Crystal record: Sc5RhZn4 (P4/mmm)

Sc5RhZn4 was modelled from Sc5RhPd4 (P4/mmm) by replacing Pd by Zn.

Method
VASP relaxed the cell in r2SCAN, with PBE PAW potentials (Sc_sv, Zn, Rh_pv), a 450 eV cutoff, Gaussian smearing of 0.1 eV. A copy was also relaxed with PBEsol (Quantum ESPRESSO) and the machine-learned potential SevenNet-l3i5.

Computing times, on virtual CPUs of a shared Intel Xeon server
Method | k-points | One run
r2SCAN (VASP) | 11×11×2 | not given
PBEsol (Quantum ESPRESSO) | 11×11×2 | 7.1 min on 8 CPUs
OFR2 (VASP) | 11×11×2 | not given
SevenNet-l3i5 | n/a | under 1 s on 1 CPU
PBEsol+DMFT (w2dynamics) | 10×10×2 | not given
One run is the wall time to compute the 10-atom cell from scratch, at fixed geometry with those k-points, plus any analysis of its bands, orbitals and charges, which differs between methods. DMFT's k-points and times are for primitive cells, which can have fewer atoms, and one run covers its bands and all the iterations of its loop.

The density of states is a broadened average over interpolated bands, and can be 20% or more from the value at the Fermi level itself.

Structure
data_Sc5RhZn4
_symmetry_space_group_name_H-M 'P4/mmm'
_symmetry_Int_Tables_number 123
_cell_length_a 3.292
_cell_length_b 3.292
_cell_length_c 16.696
_cell_angle_alpha 90
_cell_angle_beta 90
_cell_angle_gamma 90
loop_
_atom_site_label
_atom_site_fract_x
_atom_site_fract_y
_atom_site_fract_z
Sc1 0 0 0
Sc2 0 0 0.2027
Sc3 0 0 0.4052
Rh1 0.5 0.5 0.5
Zn1 0.5 0.5 0.1014
Zn2 0.5 0.5 0.3027

Stability
At 0 K, SevenNet-l3i5 finds no imaginary vibration in a supercell of 40 atoms.

Properties
Property | r2SCAN | PBEsol | SevenNet-l3i5
Formation energy (eV/atom) | −0.547 | −0.505 | −0.517
Volume per atom (Å³) | 18.09 | 17.53 | 18.42
Bulk modulus (GPa) | n/a | n/a | 80
Density of states at E_F (states/eV per atom) | 0.72 | 0.85 | n/a

It has no band gap in r2SCAN, and the states at the Fermi level are mainly Sc d. Dynamical mean-field theory (PBEsol+DMFT in w2dynamics; U = 4.5 eV and J = 0.67 eV on Rh d) describes the paramagnet at 600 K. Such results depend on U and J. The paramagnet is a Fermi liquid. It has a mass enhancement of 1.0 and no large unscreened d moment.